Orthorhombic YV8Sb5 from first principles

The starting structure is that of EuCo8P5 (Pmmn), with Co replaced by V, Eu replaced by Y, and P replaced by Sb.

Method
VASP relaxed the atoms and the lattice in PBE, with PBE PAW potentials (V_pv, Y_sv, Sb), a 520 eV cutoff, Gaussian smearing of 0.1 eV and 8×2×2 k-points along the computed cell's own vectors. The spins are collinear and spin–orbit coupling is left out, so no moment has an orbital part. An atom's moment is the part within a sphere round it, so the atoms' moments needn't add up to the cell's.

Computing times, on virtual CPUs of a shared server
Method | k-points | Work | Runs | Total CPU time
PBE (VASP) | 8×2×2 | 1 cell of 28 atoms, relaxed | 7 | 16 h
A total includes any relaxation, mostly from another method's geometry, and further runs for band edges, spin states, other properties or references, whose cells and meshes can differ.

The atoms moved far, or the cell changed much in shape, as it relaxed. So its bonds may not be those of the starting structure. The PBE formation energy is against the pure elements, each relaxed by the same method, and has no fitted corrections. In a test on known compounds, such values lay typically 0.05 eV per atom from measured enthalpies, and over 0.18 in one case of ten. It doesn't show whether the crystal is stable against other compounds.

Structure
The crystal is orthorhombic (Pmmn). Its 28-atom cell in POSCAR format:
YV8Sb5
1.0
3.6172 0 0
0 11.7946 0
0 0 12.2834
V Y Sb
16 2 10
Direct
0 0.1715 0.4971
0 0.5 0.5156
0.5 0.2809 0.1495
0.5 0.3285 0.5029
0.5 0.5 0.1407
0.5 0.1562 0.7212
0.5 0 0.4844
0 0.6562 0.2788
0 0 0.8593
0 0.3438 0.2788
0.5 0.6715 0.5029
0.5 0.8438 0.7212
0 0.2191 0.8505
0.5 0.7191 0.1495
0 0.8285 0.4971
0 0.7809 0.8505
0.5 0.5 0.7981
0 0 0.2019
0 0.6697 0.6654
0 0.3761 0.0144
0 0 0.6447
0.5 0.1697 0.3346
0.5 0.1239 0.9856
0.5 0.8303 0.3346
0 0.6239 0.0144
0 0.3303 0.6654
0.5 0.5 0.3553
0.5 0.8761 0.9856

Spin moments in μB, in the same order of atoms:
PBE: 0.00 0.00 0.00 0.00 0.00 0.00 0.00 0.00 0.00 0.00 0.00 0.00 0.00 0.00 0.00 0.00 0.00 0.00 0.00 0.00 0.00 0.00 0.00 0.00 0.00 0.00 0.00 0.00

Results
Property | Method and value
Net spin moment of the 28-atom cell | PBE gives 0.00 μB
Formation energy | PBE gives −0.032 eV/atom
Volume | PBE gives 18.72 Å³ per atom

In PBE the state given has no atom with a moment of 0.1 μB or more, and no gap or one of under 0.1 eV. Its spins started with sizes of 2.5 μB on V. The crystal was relaxed from a start with parallel spins. No antiparallel start was tried, and one might keep its moments. The relaxation kept the symmetry of the atoms and their starting spins. Any distortions of under 0.02 Å were then averaged out.